ScZrMnCo (P4mm)

ScZrMnCo was modelled from ScVMnCo (P4mm; itself made from TiFe by substitution) by replacing V by Zr.

How was it computed?
Structure relaxed by PBEsol in the program VASP. Also run on that structure: LDA (Quantum ESPRESSO). Relaxed separately: the machine-learned potential PET-OMat-S.

Computing times, on virtual CPUs of a shared server
Method | k-points | One run
PBEsol (VASP) | 13×13×6 | not given
LDA (Quantum ESPRESSO) | 13×13×6 | 5.9 min on 2 CPUs
PET-OMat-S | n/a | 1 s on 1 CPU
One run is the wall time to compute the 4-atom cell from scratch, at fixed geometry with those k-points, plus any analysis of its bands, orbitals and charges, which differs between methods.

The density of states is a broadened average over interpolated bands, and can be 20% or more from the value at the Fermi level itself. The formation energy's elemental references include antiferromagnetic fcc Mn. The Fermi velocity is from interpolated bands, which at times puts it 10 to 20% too low. Bulk ScZrMnCo was computed with parallel spins. At its relaxed geometry under PBEsol, the lower of two antiparallel starts ends within 15 meV per magnetic atom, so the true order is left open.

Where are the atoms?
The crystal is tetragonal (P4mm). Its primitive cell in fractional coordinates:
a, b, c = 3.131, 3.131, 6.235 Å; α, β, γ = 90°, 90°, 90°
Sc 0 0 0.999
Zr 0 0 0.4995
Mn 0.5 0.5 0.2574
Co 0.5 0.5 0.7441

What does the calculation predict?
Formation energy (eV/atom): PBEsol gives −0.172, PET-OMat-S gives −0.184
Spin moment per atom (μB): PBEsol gives 0.15, LDA gives 0.16
Volume per atom (Å³): PBEsol gives 15.28, PET-OMat-S gives 16.02
Bulk modulus (GPa): PET-OMat-S gives 99
Density of states at E_F (states/eV per atom): PBEsol gives 0.81, LDA gives 0.90
Mean Fermi velocity (10⁵ m/s): PBEsol gives 2.7, LDA gives 2.4

It has no band gap in PBEsol.

What is known of its stability?
At 0 K, PET-OMat-S finds no imaginary vibration in a supercell of 16 atoms.